Relaxed structures: NbRu2Al

In NbRu2Al, one Nb atom in 8 was replaced by Mn or Mo. All runs used one cell of 32 atoms, in which the atoms and the lattice relaxed.

NbRu2Al (Fm-3m), relaxed in rVV10 (our DFT code):
{"group": "Fm-3m", "cell": {"a": 6.223}, "sites": [["Al", "4b", 0, 0, 0.5], ["Nb", "4a", 0, 0, 0], ["Ru", "8c", 0.25, 0.25, 0.25]]}

Mn substituting for Nb in NbRu2Al (Fm-3m), 1 in 8, spin-polarized, relaxed in r2SCAN (our DFT code):
{"group": "Fm-3m", "cell": {"a": 12.261}, "sites": [["Al", "8c", 0.25, 0.25, 0.25], ["Al", "24e", 0, 0, 0.2482], ["Mn", "4a", 0, 0, 0], ["Nb", "4b", 0, 0, 0.5], ["Nb", "24d", 0, 0.25, 0.25], ["Ru", "32f", 0.1235, 0.1235, 0.1235], ["Ru", "32f", 0.1248, 0.1248, 0.3752]]}

Mn substituting for Nb in NbRu2Al (Fm-3m), 1 in 8, spin-polarized, relaxed in PBEsol (Quantum ESPRESSO):
{"group": "Fm-3m", "cell": {"a": 12.193}, "sites": [["Al", "8c", 0.25, 0.25, 0.25], ["Al", "24e", 0, 0, 0.2483], ["Mn", "4a", 0, 0, 0], ["Nb", "4b", 0, 0, 0.5], ["Nb", "24d", 0, 0.25, 0.25], ["Ru", "32f", 0.1231, 0.1231, 0.1231], ["Ru", "32f", 0.1249, 0.1249, 0.3751]]}

Mn substituting for Nb in NbRu2Al (Fm-3m), 1 in 8, spin-polarized, relaxed in rVV10 (our DFT code):
{"group": "Fm-3m", "cell": {"a": 12.393}, "sites": [["Al", "8c", 0.25, 0.25, 0.25], ["Al", "24e", 0, 0, 0.2484], ["Mn", "4a", 0, 0, 0], ["Nb", "4b", 0, 0, 0.5], ["Nb", "24d", 0, 0.25, 0.25], ["Ru", "32f", 0.123, 0.123, 0.123], ["Ru", "32f", 0.1249, 0.1249, 0.3751]]}

Mo substituting for Nb in NbRu2Al (Fm-3m), 1 in 8, relaxed in r2SCAN (our DFT code):
{"group": "Fm-3m", "cell": {"a": 12.286}, "sites": [["Al", "8c", 0.25, 0.25, 0.25], ["Al", "24e", 0, 0, 0.2499], ["Mo", "4a", 0, 0, 0], ["Nb", "4b", 0, 0, 0.5], ["Nb", "24d", 0, 0.25, 0.25], ["Ru", "32f", 0.124, 0.124, 0.124], ["Ru", "32f", 0.1251, 0.1251, 0.3749]]}

Mo substituting for Nb in NbRu2Al (Fm-3m), 1 in 8, relaxed in PBEsol (Quantum ESPRESSO):
{"group": "Fm-3m", "cell": {"a": 12.224}, "sites": [["Al", "8c", 0.25, 0.25, 0.25], ["Al", "24e", 0, 0, 0.2499], ["Mo", "4a", 0, 0, 0], ["Nb", "4b", 0, 0, 0.5], ["Nb", "24d", 0, 0.25, 0.25], ["Ru", "32f", 0.124, 0.124, 0.124], ["Ru", "32f", 0.1251, 0.1251, 0.3749]]}

Mo substituting for Nb in NbRu2Al (Fm-3m), 1 in 8, relaxed in rVV10 (our DFT code):
{"group": "Fm-3m", "cell": {"a": 12.426}, "sites": [["Al", "8c", 0.25, 0.25, 0.25], ["Al", "24e", 0, 0, 0.2499], ["Mo", "4a", 0, 0, 0], ["Nb", "4b", 0, 0, 0.5], ["Nb", "24d", 0, 0.25, 0.25], ["Ru", "32f", 0.124, 0.124, 0.124], ["Ru", "32f", 0.1251, 0.1251, 0.3749]]}
